Relaxed structures: VS2

A second layer was laid on a sheet of VS2, in different stackings. The atoms and the in-plane lattice relaxed, and the threefold axis kept the layers from sliding.

A sheet of VS2, spin-polarized, relaxed in PBE+D3(BJ) (VASP):
3
Lattice="3.1408 0 0 -1.5704 2.72 0 0 0 15.9608" pbc="T T F"
S 1.57 0.907 6.487
V 0 1.813 7.98
S 1.57 0.907 9.474

A sheet of VS2, two layers, parallel, S over a hollow, spin-polarized, relaxed in PBE+D3(BJ) (VASP):
6
Lattice="3.1371 0 0 -1.5685 2.7168 0 0 0 21.9618" pbc="T T F"
S 0 0 6.593
V 1.569 0.906 8.095
S 0 0 9.572
S 0 1.811 12.389
V 0 0 13.87
S 0 1.811 15.367

A sheet of VS2, two layers, turned 180°, S over S, spin-polarized, relaxed in PBE+D3(BJ) (VASP):
6
Lattice="3.1369 0 0 -1.5685 2.7167 0 0 0 22.6618" pbc="T T F"
S 0 0 6.681
V 1.568 0.906 8.18
S 0 0 9.662
S 0 0 13
V 0 1.811 14.481
S 0 0 15.981

A sheet of VS2, two layers, turned 180°, S over V, spin-polarized, relaxed in PBE+D3(BJ) (VASP):
6
Lattice="3.1361 0 0 -1.568 2.7159 0 0 0 21.9618" pbc="T T F"
S 0 0 6.561
V 1.568 0.905 8.059
S 0 0 9.54
S 1.568 0.905 12.421
V 0 0 13.902
S 1.568 0.905 15.401

A sheet of VS2, two layers, turned 180°, S over a hollow, spin-polarized, relaxed in PBE+D3(BJ) (VASP):
6
Lattice="3.1386 0 0 -1.5693 2.7181 0 0 0 21.9618" pbc="T T F"
S 0 0 6.644
V 1.569 0.906 8.147
S 0 0 9.618
S 0 1.812 12.344
V 1.569 0.906 13.815
S 0 1.812 15.318
